Relaxed structures: CoNi3Si4

In CoNi3Si4, one Si atom in 16 (site 3 of 4) was replaced by Al or Ge. All runs used one cell of 32 atoms, in which the atoms and the lattice relaxed.

Al substituting for Si (site 3 of 4) in CoNi3Si4 (Pm), 1 in 16, relaxed in PBEsol:
32
Lattice="-5.2174 0 5.6958 5.2264 0 5.7042 5.2219 6.3199 0.0042" pbc="T T T"
Co 2.578 1.553 1.759
Co 2.563 4.74 1.782
Si 1.003 3.148 2.42
Si 6.224 6.289 2.394
Si -0.94 1.586 3.217
Si 4.219 4.74 3.3
Ni -2.531 0.101 3.902
Ni 2.691 3.059 3.907
Ni 2.636 0.045 3.955
Ni 0.046 0.017 4.608
Ni -0.015 3.1 4.613
Ni 5.268 3.143 4.612
Al 1.658 4.74 5.228
Si -3.545 1.55 5.319
Si 1.677 1.61 5.323
Si 6.898 4.74 5.291
Si 3.556 3.179 6.137
Si 3.556 6.301 6.137
Si 3.522 0.004 6.16
Si -1.7 3.156 6.156
Ni -0.04 1.585 6.774
Ni 5.182 1.575 6.778
Ni -0.087 4.74 6.803
Ni 5.209 4.74 6.802
Co 2.583 1.607 7.459
Co 2.628 4.74 7.503
Si 1.008 0.012 8.12
Si 1.006 3.191 8.089
Si -0.936 1.574 8.917
Si 4.262 4.74 9.02
Ni 2.64 3.115 9.655
Ni -0.01 0.06 10.313

Ge substituting for Si (site 3 of 4) in CoNi3Si4 (Pm), 1 in 16, relaxed in PBEsol:
32
Lattice="-5.1248 0 5.622 5.1369 0 5.6332 5.1309 6.5327 0.0056" pbc="T T T"
Co 2.526 1.614 1.742
Co 2.522 4.899 1.749
Si 0.976 3.256 2.333
Si 6.104 6.521 2.352
Si -0.937 1.631 3.233
Si 4.194 1.635 3.238
Si 4.177 4.899 3.268
Ni -2.506 0.043 3.858
Ni 2.606 0.001 3.896
Ni 2.625 3.223 3.864
Ni 0.012 3.226 4.548
Ni 0.043 0.003 4.557
Ni 5.174 3.263 4.563
Si 1.665 1.634 5.207
Ge 1.636 4.899 5.172
Si 6.791 4.899 5.212
Si -1.636 0.004 6.103
Si 3.463 0.005 6.112
Si -1.668 3.261 6.107
Si 3.494 3.263 6.108
Ni -0.037 1.646 6.688
Ni 5.094 1.621 6.694
Ni -0.071 4.899 6.719
Ni 5.097 4.899 6.702
Co 2.532 1.652 7.369
Co 2.552 4.899 7.396
Si 0.982 0.011 7.961
Si 0.979 3.278 7.975
Si 4.202 4.899 8.897
Ni 2.612 3.266 9.524
Ni 0.018 0.04 10.176
Si 1.671 1.632 10.834
